Relaxed structures: TaPO5

In TaPO5, one P atom in 4 was replaced by As or Sn. All runs used one cell of 28 atoms, in which the atoms and the lattice relaxed.

As substituting for P in TaPO5 (C2/c), 1 in 4, relaxed in r2SCAN (VASP):
28
Lattice="-7.5146 0 0.1324 0.1931 -3.7119 6.4717 0.1931 3.7119 6.4717" pbc="T T T"
O -5.818 -0.141 1.02
O -0.891 0.566 1.634
As -4.648 0.84 1.701
O -3.479 -0.141 2.381
Ta -1.713 0.02 3.299
O -2.087 1.926 3.797
O -5.808 -1.792 3.874
O 0.048 -0.005 4.244
O -2.58 -0.481 4.947
P -6.395 -0.902 4.981
O -5.295 -0.041 5.576
O -3.295 1.92 5.999
O -7.017 -1.786 6.076
Ta 0.124 -3.692 6.441
Ta -3.537 0.013 6.544
O -3.755 -1.917 6.964
O -0.18 1.832 6.964
O -1.818 0.072 7.569
P -0.698 0.946 8.106
O -4.455 0.481 8.172
O -7.093 0.072 8.775
O -1.216 1.832 9.248
O -5.155 -1.917 9.381
Ta -5.374 0.013 9.801
O -3.616 -0.041 10.768
P -2.516 -0.902 11.364
O -6.331 -0.481 11.397
O -1.444 -0.005 11.968

As substituting for P in TaPO5 (C2/c), 1 in 4, relaxed in PBEsol (VASP):
28
Lattice="-7.4914 0 0.1202 0.2035 -3.7764 6.4994 0.2035 3.7764 6.4994" pbc="T T T"
O -5.782 -0.098 0.982
O -0.886 0.56 1.64
As -4.631 0.904 1.7
O -3.481 -0.098 2.418
Ta -1.703 0.022 3.31
O -2.04 1.928 3.819
O -5.751 -1.859 3.891
O 0.065 -0.051 4.237
P -2.692 2.816 4.909
P -6.366 -0.961 4.99
O -2.56 -0.476 4.965
O -5.274 -0.09 5.612
O -3.308 1.917 6.008
O -7.019 -1.848 6.08
Ta 0.135 -3.755 6.469
Ta -3.514 0.013 6.564
O -3.682 -1.918 6.997
O -0.128 1.898 7.005
O -1.791 0.121 7.572
P -0.682 1.007 8.139
O -4.428 0.47 8.199
O -7.064 0.121 8.827
O -1.236 1.898 9.274
O -5.173 -1.918 9.402
Ta -5.342 0.013 9.834
O -3.582 -0.09 10.787
O -6.295 -0.476 11.434
O -1.429 -0.051 12.041

Sn substituting for P in TaPO5 (C2/c), 1 in 4, spin-polarized, relaxed in r2SCAN (VASP):
28
Lattice="-7.6865 0 0.1974 0.1434 -3.6789 6.5258 0.1434 3.6789 6.5258" pbc="T T T"
O -6.294 -0.339 1.123
O -0.925 0.687 1.656
Sn -4.768 0.615 1.755
O -3.242 -0.339 2.387
Ta -1.736 -0.014 3.511
O -5.937 -1.742 3.945
O -2.236 1.912 3.882
O -7.581 0.056 4.49
P -6.507 -0.874 5.071
O -2.556 -0.437 5.111
O -5.398 -0.017 5.664
O -3.456 1.937 6.091
O -7.157 -1.767 6.154
Ta -3.664 -0.011 6.712
O -0.494 1.831 6.947
O -3.871 -1.859 6.966
O -1.984 0.099 7.818
P -0.782 0.965 8.182
O -4.625 0.521 8.281
O -7.265 0.099 8.743
O -1.069 1.831 9.417
O -5.379 -1.859 9.595
Ta -5.586 -0.011 9.849
O -3.852 -0.017 10.898
P -2.742 -0.874 11.49
O -6.694 -0.437 11.45
O -1.669 0.056 12.071
Ta 0.173 -0.014 12.853

Sn substituting for P in TaPO5 (C2/c), 1 in 4, spin-polarized, relaxed in PBEsol (VASP):
28
Lattice="-7.6397 0 0.1441 0.187 -3.7796 6.4937 0.187 3.7796 6.4937" pbc="T T T"
O -6.1 -0.35 0.887
O -0.908 0.62 1.641
Sn -4.728 0.707 1.713
O -3.356 -0.35 2.54
Ta -1.67 0.056 3.356
O -2.174 1.963 3.795
O -5.869 -1.835 3.886
O -7.513 -0.013 4.415
P -2.825 2.826 4.912
P -6.444 -0.953 5.009
O -2.457 -0.376 5.062
O -5.313 -0.089 5.591
O -3.4 1.944 6.035
O -7.095 -1.816 6.125
Ta 0.041 -3.723 6.42
Ta -3.582 -0.03 6.615
O -3.7 -1.886 6.924
O -0.357 1.92 6.92
O -1.901 0.161 7.715
P -0.721 1.049 8.135
O -4.541 0.487 8.207
O -7.181 0.161 8.699
O -1.086 1.92 9.35
O -5.382 -1.886 9.491
Ta -5.5 -0.03 9.8
O -3.769 -0.089 10.823
O -6.626 -0.376 11.353
O -1.57 -0.013 12
